Relaxed structures: Mo2RuCuAl8

Biaxial strain was applied to Mo2RuCuAl8 in the (001) plane. Positive strain is tensile. Indices refer to the conventional cell of the ordered crystal (Pmm2). The atoms and the rest of the lattice relaxed, so that the only stress is the imposed one.

Mo2RuCuAl8 (Pmm2), relaxed in PBEsol (VASP):
{"group": "Pmm2", "cell": {"a": 2.779, "b": 4.362, "c": 17.385}, "sites": [["Al", "1c", 0.5, 0, 0.1161], ["Al", "1c", 0.5, 0, 0.3746], ["Al", "1c", 0.5, 0, 0.632], ["Al", "1c", 0.5, 0, 0.8764], ["Al", "1d", 0.5, 0.5, 0.2464], ["Al", "1d", 0.5, 0.5, 0.5035], ["Al", "1d", 0.5, 0.5, 0.7588], ["Al", "1d", 0.5, 0.5, 0.9932], ["Cu", "1a", 0, 0, 0.7535], ["Mo", "1a", 0, 0, 0.2453], ["Mo", "1a", 0, 0, 0.5048], ["Ru", "1a", 0, 0, 0.9953]]}

Mo2RuCuAl8 (Pmm2), -2% biaxial strain in the (001) plane, relaxed in r2SCAN (VASP):
{"group": "Pmm2", "cell": {"a": 2.726, "b": 4.288, "c": 17.591}, "sites": [["Al", "1c", 0.5, 0, 0.1163], ["Al", "1c", 0.5, 0, 0.3746], ["Al", "1c", 0.5, 0, 0.632], ["Al", "1c", 0.5, 0, 0.8768], ["Al", "1d", 0.5, 0.5, 0.2468], ["Al", "1d", 0.5, 0.5, 0.5029], ["Al", "1d", 0.5, 0.5, 0.7564], ["Al", "1d", 0.5, 0.5, 0.9946], ["Cu", "1a", 0, 0, 0.7538], ["Mo", "1a", 0, 0, 0.2455], ["Mo", "1a", 0, 0, 0.5049], ["Ru", "1a", 0, 0, 0.9954]]}

Mo2RuCuAl8 (Pmm2), -2% biaxial strain in the (001) plane, relaxed in PBEsol (VASP):
{"group": "Pmm2", "cell": {"a": 2.723, "b": 4.275, "c": 17.53}, "sites": [["Al", "1c", 0.5, 0, 0.1167], ["Al", "1c", 0.5, 0, 0.3746], ["Al", "1c", 0.5, 0, 0.6317], ["Al", "1c", 0.5, 0, 0.8765], ["Al", "1d", 0.5, 0.5, 0.2469], ["Al", "1d", 0.5, 0.5, 0.503], ["Al", "1d", 0.5, 0.5, 0.7576], ["Al", "1d", 0.5, 0.5, 0.9939], ["Cu", "1a", 0, 0, 0.7534], ["Mo", "1a", 0, 0, 0.2456], ["Mo", "1a", 0, 0, 0.5047], ["Ru", "1a", 0, 0, 0.9956]]}

Mo2RuCuAl8 (Pmm2), -1% biaxial strain in the (001) plane, relaxed in r2SCAN (VASP):
{"group": "Pmm2", "cell": {"a": 2.754, "b": 4.332, "c": 17.529}, "sites": [["Al", "1c", 0.5, 0, 0.1161], ["Al", "1c", 0.5, 0, 0.3746], ["Al", "1c", 0.5, 0, 0.6321], ["Al", "1c", 0.5, 0, 0.8769], ["Al", "1d", 0.5, 0.5, 0.2466], ["Al", "1d", 0.5, 0.5, 0.5031], ["Al", "1d", 0.5, 0.5, 0.7569], ["Al", "1d", 0.5, 0.5, 0.9944], ["Cu", "1a", 0, 0, 0.7537], ["Mo", "1a", 0, 0, 0.2454], ["Mo", "1a", 0, 0, 0.5049], ["Ru", "1a", 0, 0, 0.9953]]}

Mo2RuCuAl8 (Pmm2), -1% biaxial strain in the (001) plane, relaxed in PBEsol (VASP):
{"group": "Pmm2", "cell": {"a": 2.751, "b": 4.319, "c": 17.459}, "sites": [["Al", "1c", 0.5, 0, 0.1164], ["Al", "1c", 0.5, 0, 0.3746], ["Al", "1c", 0.5, 0, 0.6318], ["Al", "1c", 0.5, 0, 0.8765], ["Al", "1d", 0.5, 0.5, 0.2466], ["Al", "1d", 0.5, 0.5, 0.5033], ["Al", "1d", 0.5, 0.5, 0.7582], ["Al", "1d", 0.5, 0.5, 0.9936], ["Cu", "1a", 0, 0, 0.7534], ["Mo", "1a", 0, 0, 0.2454], ["Mo", "1a", 0, 0, 0.5047], ["Ru", "1a", 0, 0, 0.9954]]}

Mo2RuCuAl8 (Pmm2), +1% biaxial strain in the (001) plane, relaxed in r2SCAN (VASP):
{"group": "Pmm2", "cell": {"a": 2.809, "b": 4.419, "c": 17.392}, "sites": [["Al", "1c", 0.5, 0, 0.1156], ["Al", "1c", 0.5, 0, 0.3745], ["Al", "1c", 0.5, 0, 0.6323], ["Al", "1c", 0.5, 0, 0.8769], ["Al", "1d", 0.5, 0.5, 0.2462], ["Al", "1d", 0.5, 0.5, 0.5035], ["Al", "1d", 0.5, 0.5, 0.7582], ["Al", "1d", 0.5, 0.5, 0.9938], ["Cu", "1a", 0, 0, 0.7537], ["Mo", "1a", 0, 0, 0.2451], ["Mo", "1a", 0, 0, 0.505], ["Ru", "1a", 0, 0, 0.9951]]}

Mo2RuCuAl8 (Pmm2), +1% biaxial strain in the (001) plane, relaxed in PBEsol (VASP):
{"group": "Pmm2", "cell": {"a": 2.807, "b": 4.406, "c": 17.304}, "sites": [["Al", "1c", 0.5, 0, 0.1159], ["Al", "1c", 0.5, 0, 0.3746], ["Al", "1c", 0.5, 0, 0.6322], ["Al", "1c", 0.5, 0, 0.8764], ["Al", "1d", 0.5, 0.5, 0.2462], ["Al", "1d", 0.5, 0.5, 0.5037], ["Al", "1d", 0.5, 0.5, 0.7593], ["Al", "1d", 0.5, 0.5, 0.9929], ["Cu", "1a", 0, 0, 0.7535], ["Mo", "1a", 0, 0, 0.2452], ["Mo", "1a", 0, 0, 0.5048], ["Ru", "1a", 0, 0, 0.9952]]}

Mo2RuCuAl8 (Pmm2), +2% biaxial strain in the (001) plane, relaxed in r2SCAN (VASP):
{"group": "Pmm2", "cell": {"a": 2.837, "b": 4.463, "c": 17.316}, "sites": [["Al", "1c", 0.5, 0, 0.1154], ["Al", "1c", 0.5, 0, 0.3745], ["Al", "1c", 0.5, 0, 0.6324], ["Al", "1c", 0.5, 0, 0.8769], ["Al", "1d", 0.5, 0.5, 0.246], ["Al", "1d", 0.5, 0.5, 0.5037], ["Al", "1d", 0.5, 0.5, 0.7587], ["Al", "1d", 0.5, 0.5, 0.9935], ["Cu", "1a", 0, 0, 0.7538], ["Mo", "1a", 0, 0, 0.245], ["Mo", "1a", 0, 0, 0.5051], ["Ru", "1a", 0, 0, 0.995]]}

Mo2RuCuAl8 (Pmm2), +2% biaxial strain in the (001) plane, relaxed in PBEsol (VASP):
{"group": "Pmm2", "cell": {"a": 2.834, "b": 4.45, "c": 17.229}, "sites": [["Al", "1c", 0.5, 0, 0.1158], ["Al", "1c", 0.5, 0, 0.3746], ["Al", "1c", 0.5, 0, 0.6323], ["Al", "1c", 0.5, 0, 0.8764], ["Al", "1d", 0.5, 0.5, 0.246], ["Al", "1d", 0.5, 0.5, 0.504], ["Al", "1d", 0.5, 0.5, 0.7596], ["Al", "1d", 0.5, 0.5, 0.9927], ["Cu", "1a", 0, 0, 0.7536], ["Mo", "1a", 0, 0, 0.2451], ["Mo", "1a", 0, 0, 0.5049], ["Ru", "1a", 0, 0, 0.9951]]}

Mo2RuCuAl8 (Pmm2), +2% biaxial strain in the (001) plane, other dimensions held, relaxed in r2SCAN (VASP):
{"group": "Pmm2", "cell": {"a": 2.837, "b": 4.463, "c": 17.463}, "sites": [["Al", "1c", 0.5, 0, 0.1155], ["Al", "1c", 0.5, 0, 0.3744], ["Al", "1c", 0.5, 0, 0.632], ["Al", "1c", 0.5, 0, 0.8774], ["Al", "1d", 0.5, 0.5, 0.246], ["Al", "1d", 0.5, 0.5, 0.5034], ["Al", "1d", 0.5, 0.5, 0.7583], ["Al", "1d", 0.5, 0.5, 0.994], ["Cu", "1a", 0, 0, 0.7538], ["Mo", "1a", 0, 0, 0.2451], ["Mo", "1a", 0, 0, 0.5049], ["Ru", "1a", 0, 0, 0.9952]]}

Mo2RuCuAl8 (Pmm2), +2% biaxial strain in the (001) plane, other dimensions held, relaxed in PBEsol (VASP):
{"group": "Pmm2", "cell": {"a": 2.834, "b": 4.45, "c": 17.384}, "sites": [["Al", "1c", 0.5, 0, 0.1158], ["Al", "1c", 0.5, 0, 0.3744], ["Al", "1c", 0.5, 0, 0.6319], ["Al", "1c", 0.5, 0, 0.8769], ["Al", "1d", 0.5, 0.5, 0.246], ["Al", "1d", 0.5, 0.5, 0.5037], ["Al", "1d", 0.5, 0.5, 0.7594], ["Al", "1d", 0.5, 0.5, 0.9932], ["Cu", "1a", 0, 0, 0.7536], ["Mo", "1a", 0, 0, 0.2451], ["Mo", "1a", 0, 0, 0.5047], ["Ru", "1a", 0, 0, 0.9953]]}
